Relaxed structures: BaCaNi2Si2

In BaCaNi2Si2, every Ca atom was replaced by Sc, Sr or Y. Each began in the structure of BaCaNi2Si2, and the atoms and the lattice relaxed within its symmetry.

BaCaNi2Si2 (P4mm), relaxed in rev-vdW-DF2 (VASP):
{"group": "P4mm", "cell": {"a": 4.036, "c": 8.136}, "sites": [["Ba", "1a", 0, 0, 0.0104], ["Ca", "1b", 0.5, 0.5, 0.3958], ["Ni", "2c", 0, 0.5, 0.6696], ["Si", "1a", 0, 0, 0.5294], ["Si", "1b", 0.5, 0.5, 0.805]]}

BaCaNi2Si2 (P4mm), relaxed in vdW-DF3-opt2 (Quantum ESPRESSO):
{"group": "P4mm", "cell": {"a": 4.017, "c": 8.202}, "sites": [["Ba", "1a", 0, 0, 0.0108], ["Ca", "1b", 0.5, 0.5, 0.3957], ["Ni", "2c", 0, 0.5, 0.6695], ["Si", "1a", 0, 0, 0.5301], ["Si", "1b", 0.5, 0.5, 0.8043]]}

BaCaNi2Si2 (P4mm), relaxed in HSE06 (our DFT code):
{"group": "P4mm", "cell": {"a": 3.992, "c": 8.692}, "sites": [["Ba", "1a", 0, 0, 0.9984], ["Ca", "1b", 0.5, 0.5, 0.4003], ["Ni", "2c", 0, 0.5, 0.6706], ["Si", "1a", 0, 0, 0.5449], ["Si", "1b", 0.5, 0.5, 0.7951]]}

BaScNi2Si2 (P4mm), relaxed in rev-vdW-DF2 (VASP):
{"group": "P4mm", "cell": {"a": 3.989, "c": 7.489}, "sites": [["Ba", "1a", 0, 0, 0.0294], ["Ni", "2c", 0, 0.5, 0.6599], ["Sc", "1b", 0.5, 0.5, 0.4163], ["Si", "1a", 0, 0, 0.4962], ["Si", "1b", 0.5, 0.5, 0.8182]]}

BaScNi2Si2 (P4mm), relaxed in vdW-DF3-opt2 (Quantum ESPRESSO):
{"group": "P4mm", "cell": {"a": 3.979, "c": 7.516}, "sites": [["Ba", "1a", 0, 0, 0.0302], ["Ni", "2c", 0, 0.5, 0.6595], ["Sc", "1b", 0.5, 0.5, 0.4168], ["Si", "1a", 0, 0, 0.4965], ["Si", "1b", 0.5, 0.5, 0.8173]]}

BaScNi2Si2 (P4mm), relaxed in r2SCAN (our DFT code):
{"group": "P4mm", "cell": {"a": 3.977, "c": 7.724}, "sites": [["Ba", "1a", 0, 0, 0.0252], ["Ni", "2c", 0, 0.5, 0.6591], ["Sc", "1b", 0.5, 0.5, 0.4245], ["Si", "1a", 0, 0, 0.5017], ["Si", "1b", 0.5, 0.5, 0.8102]]}

BaScNi2Si2 (P4mm), relaxed in HSE06 (our DFT code):
{"group": "P4mm", "cell": {"a": 4.008, "c": 7.514}, "sites": [["Ba", "1a", 0, 0, 0.0259], ["Ni", "2c", 0, 0.5, 0.6599], ["Sc", "1b", 0.5, 0.5, 0.42], ["Si", "1a", 0, 0, 0.5045], ["Si", "1b", 0.5, 0.5, 0.8096]]}

BaSrNi2Si2 (P4mm), relaxed in rev-vdW-DF2 (VASP):
{"group": "P4mm", "cell": {"a": 4.018, "c": 9.073}, "sites": [["Ba", "1a", 0, 0, 0.9863], ["Ni", "2c", 0, 0.5, 0.6759], ["Si", "1a", 0, 0, 0.554], ["Si", "1b", 0.5, 0.5, 0.7973], ["Sr", "1b", 0.5, 0.5, 0.3904]]}

BaSrNi2Si2 (P4mm), relaxed in vdW-DF3-opt2 (Quantum ESPRESSO):
{"group": "P4mm", "cell": {"a": 4.009, "c": 9.073}, "sites": [["Ba", "1a", 0, 0, 0.9873], ["Ni", "2c", 0, 0.5, 0.6756], ["Si", "1a", 0, 0, 0.5537], ["Si", "1b", 0.5, 0.5, 0.797], ["Sr", "1b", 0.5, 0.5, 0.3906]]}

BaSrNi2Si2 (P4mm), relaxed in r2SCAN (our DFT code):
{"group": "P4mm", "cell": {"a": 4.011, "c": 9.48}, "sites": [["Ba", "1a", 0, 0, 0.977], ["Ni", "2c", 0, 0.5, 0.6757], ["Si", "1a", 0, 0, 0.5625], ["Si", "1b", 0.5, 0.5, 0.7895], ["Sr", "1b", 0.5, 0.5, 0.3993]]}

BaSrNi2Si2 (P4mm), relaxed in HSE06 (our DFT code):
{"group": "P4mm", "cell": {"a": 4.01, "c": 9.37}, "sites": [["Ba", "1a", 0, 0, 0.9783], ["Ni", "2c", 0, 0.5, 0.6759], ["Si", "1a", 0, 0, 0.5635], ["Si", "1b", 0.5, 0.5, 0.7901], ["Sr", "1b", 0.5, 0.5, 0.3961]]}

BaYNi2Si2 (P4mm), relaxed in rev-vdW-DF2 (VASP):
{"group": "P4mm", "cell": {"a": 4.076, "c": 7.424}, "sites": [["Ba", "1a", 0, 0, 0.0213], ["Ni", "2c", 0, 0.5, 0.6661], ["Si", "1a", 0, 0, 0.5083], ["Si", "1b", 0.5, 0.5, 0.8214], ["Y", "1b", 0.5, 0.5, 0.3967]]}

BaYNi2Si2 (P4mm), relaxed in vdW-DF3-opt2 (Quantum ESPRESSO):
{"group": "P4mm", "cell": {"a": 4.068, "c": 7.446}, "sites": [["Ba", "1a", 0, 0, 0.0218], ["Ni", "2c", 0, 0.5, 0.6657], ["Si", "1a", 0, 0, 0.5092], ["Si", "1b", 0.5, 0.5, 0.8204], ["Y", "1b", 0.5, 0.5, 0.3971]]}

BaYNi2Si2 (P4mm), relaxed in r2SCAN (our DFT code) (doubtful: it relaxed to a cell whose proportions differ from the given one's by over 8%):
{"group": "P4mm", "cell": {"a": 4.01, "c": 8.304}, "sites": [["Ba", "1a", 0, 0, 0.0053], ["Ni", "2c", 0, 0.5, 0.6659], ["Si", "1a", 0, 0, 0.5274], ["Si", "1b", 0.5, 0.5, 0.8021], ["Y", "1b", 0.5, 0.5, 0.4134]]}

BaYNi2Si2 (P4mm), relaxed in HSE06 (our DFT code) (doubtful: it relaxed to a cell whose proportions differ from the given one's by over 8%):
{"group": "P4mm", "cell": {"a": 4.035, "c": 8.113}, "sites": [["Ba", "1a", 0, 0, 0.0066], ["Ni", "2c", 0, 0.5, 0.6666], ["Si", "1a", 0, 0, 0.5285], ["Si", "1b", 0.5, 0.5, 0.8006], ["Y", "1b", 0.5, 0.5, 0.4108]]}

BaSrNi2Si2 (P4mm), held on the lattice of BaCaNi2Si2, relaxed in PBEsol (our DFT code):
{"group": "P4mm", "cell": {"a": 3.978, "c": 8.336}, "sites": [["Ba", "1a", 0, 0, 0.9997], ["Ni", "2c", 0, 0.5, 0.6757], ["Si", "1a", 0, 0, 0.5425], ["Si", "1b", 0.5, 0.5, 0.8071], ["Sr", "1b", 0.5, 0.5, 0.3792]]}

BaSrNi2Si2 (P4mm), held on the lattice of BaCaNi2Si2, relaxed in rev-vdW-DF2 (VASP):
{"group": "P4mm", "cell": {"a": 4.035, "c": 8.142}, "sites": [["Ba", "1a", 0, 0, 0.0035], ["Ni", "2c", 0, 0.5, 0.6757], ["Si", "1a", 0, 0, 0.5386], ["Si", "1b", 0.5, 0.5, 0.81], ["Sr", "1b", 0.5, 0.5, 0.3763]]}

BaSrNi2Si2 (P4mm), held on the lattice of BaCaNi2Si2, relaxed in vdW-DF3-opt2 (Quantum ESPRESSO):
{"group": "P4mm", "cell": {"a": 4.016, "c": 8.207}, "sites": [["Ba", "1a", 0, 0, 0.0044], ["Ni", "2c", 0, 0.5, 0.6753], ["Si", "1a", 0, 0, 0.539], ["Si", "1b", 0.5, 0.5, 0.809], ["Sr", "1b", 0.5, 0.5, 0.3768]]}

BaSrNi2Si2 (P4mm), held on the lattice of BaCaNi2Si2, relaxed in r2SCAN (our DFT code):
{"group": "P4mm", "cell": {"a": 4.0, "c": 8.77}, "sites": [["Ba", "1a", 0, 0, 0.9929], ["Ni", "2c", 0, 0.5, 0.6755], ["Si", "1a", 0, 0, 0.5523], ["Si", "1b", 0.5, 0.5, 0.7975], ["Sr", "1b", 0.5, 0.5, 0.386]]}

BaSrNi2Si2 (P4mm), held on the lattice of BaCaNi2Si2, relaxed in HSE06 (our DFT code):
{"group": "P4mm", "cell": {"a": 3.991, "c": 8.687}, "sites": [["Ba", "1a", 0, 0, 0.9941], ["Ni", "2c", 0, 0.5, 0.6757], ["Si", "1a", 0, 0, 0.5528], ["Si", "1b", 0.5, 0.5, 0.7986], ["Sr", "1b", 0.5, 0.5, 0.3829]]}
